Cs2Sr2BrCl5 (I4/mmm)

Cs2Sr2BrCl5 was modelled from CsPbBr3 (Pm-3m) by replacing 83.3% of the Br by Cl in an ordered pattern, then replacing Pb by Sr.

r2SCAN: meta-GGA DFT (VASP), gave the structure
PBEsol: plane-wave DFT (VASP), relaxed for itself
SevenNet-0: machine-learned potential, relaxed for itself

Computing times, on virtual CPUs of a shared server
Method | k-points | One run
r2SCAN (VASP) | 5×5×5 | not given
r2SCAN (GPAW) | 5×5×5 | 7.2 min on 6 CPUs
PBEsol (VASP) | 5×5×5 | not given
SevenNet-0 | n/a | under 1 s on 1 CPU
One run is the wall time to compute the 10-atom cell from scratch, at fixed geometry with those k-points, plus any analysis of its bands, orbitals and charges, which differs between methods.

A machine-learned potential finds that this structure, once disturbed, distorts and gains at least 13 meV per atom. The formation energy's elemental references include the Br2 molecule.

data_Cs2Sr2BrCl5
_symmetry_space_group_name_H-M 'I4/mmm'
_symmetry_Int_Tables_number 139
_cell_length_a 8.009
_cell_length_b 8.009
_cell_length_c 11.66
_cell_angle_alpha 90
_cell_angle_beta 90
_cell_angle_gamma 90
loop_
_atom_site_label
_atom_site_fract_x
_atom_site_fract_y
_atom_site_fract_z
Cl1 0.25 0.25 0.25
Cl2 0 0 0.5
Br1 0 0 0
Cs1 0 0.5 0
Sr1 0 0 0.2564

Sr has 1 Br at 2.99 and 5 Cl at 2.83 to 2.84 Å.

Band gap (eV): r2SCAN gives 5.41, PBEsol gives 4.66
Formation energy (eV/atom): r2SCAN gives −2.567, PBEsol gives −2.293, SevenNet-0 gives −2.333
Volume per atom (Å³): r2SCAN gives 37.40, PBEsol gives 36.33, SevenNet-0 gives 38.51
Bulk modulus (GPa): SevenNet-0 gives 20
Harmonic-mean electron mass (m_e): r2SCAN gives 0.414, PBEsol gives 0.397

In r2SCAN the gap is direct; the valence edge is mainly Br p and Cl p; the conduction edge is mainly Cl s and Cs s.

At 0 K, SevenNet-0 finds it unstable, with imaginary vibration at the zone centre (down to 47i cm⁻¹).